Relaxed structures: SiC

One point defect at a time was put into SiC: Si vacancy (site 1 of 3); C vacancy (site 2 of 3). The perfect cell has 24 atoms. Its lattice was held, and the atoms relaxed.

A neutral Si vacancy (site 1 of 3) in SiC (P3m1), 24-atom cell, relaxed in PBE (Quantum ESPRESSO):
{"group": "P3m1", "cell": {"a": 6.196, "c": 7.867}, "sites": [["C", "1a", 0, 0, 0.0445], ["C", "1a", 0, 0, 0.2437], ["C", "1b", "1/3", "2/3", 0.5914], ["C", "3d", 0.3332, 0.1666, 0.5629], ["C", "3d", 0.5013, 0.0027, 0.0373], ["C", "3d", 0.5234, 0.0468, 0.2225], ["Si", "1c", "2/3", "1/3", 0.6378], ["Si", "1c", "2/3", "1/3", 0.9374], ["Si", "3d", 0.162, 0.3241, 0.9484], ["Si", "3d", 0.1675, 0.3351, 0.6441], ["Si", "3d", 0.3287, 0.1643, 0.3259]]}

A neutral C vacancy (site 2 of 3) in SiC (P3m1), 24-atom cell, relaxed in PBE (Quantum ESPRESSO):
{"group": "P3m1", "cell": {"a": 6.196, "c": 7.867}, "sites": [["C", "1a", 0, 0, 0.0009], ["C", "1b", "1/3", "2/3", 0.5549], ["C", "3d", 0.0027, 0.5013, 0.2359], ["C", "3d", 0.3338, 0.1669, 0.5683], ["C", "3d", 0.5004, 0.0009, 0.0352], ["Si", "1b", "1/3", "2/3", 0.3199], ["Si", "1c", "2/3", "1/3", 0.649], ["Si", "1c", "2/3", "1/3", 0.9505], ["Si", "3d", 0.1674, 0.3348, 0.9477], ["Si", "3d", 0.1701, 0.3401, 0.6463], ["Si", "3d", 0.3335, 0.1667, 0.3285]]}
